Relaxed structures: InAl3N4

In InAl3N4, one In atom in 4 was replaced by Sc or Er. All runs used one cell of 32 atoms, in which the atoms and the lattice relaxed.

Sc substituting for In in InAl3N4 (Pm), 1 in 4, relaxed in PBE (VASP):
32
Lattice="-5.189 0 5.6225 5.2215 0 5.6527 -5.2052 6.425 -0.0151" pbc="T T T"
N -4.502 4.864 0.763
Sc 0.053 0 1.894
N -2.179 3.216 1.884
Al -2.572 0 3.773
Al 2.596 0 3.812
Al -2.595 3.215 3.791
N 0.681 0 3.893
N -4.513 3.212 3.907
N 0.692 3.213 3.922
Al -5.181 1.6 4.682
N -1.919 1.608 4.687
Al 0.026 1.601 4.702
N -7.124 4.817 4.672
Al -5.179 4.824 4.687
N -1.918 4.821 4.681
Al 0.025 4.825 4.697
N -4.486 1.561 6.401
N 0.745 1.613 6.41
N -4.461 4.812 6.395
Al -2.614 1.608 6.52
Al 2.617 1.595 6.548
Al -7.819 4.817 6.505
Al -2.588 4.83 6.533
N -2.184 0 7.523
In 0 0 7.535
N 3.137 0 7.532
In -5.193 3.198 7.523
N -2.163 3.209 7.522
In 0.012 3.226 7.538
Al -2.578 3.21 9.429
N 0.724 0 9.543
N -1.902 1.604 10.319
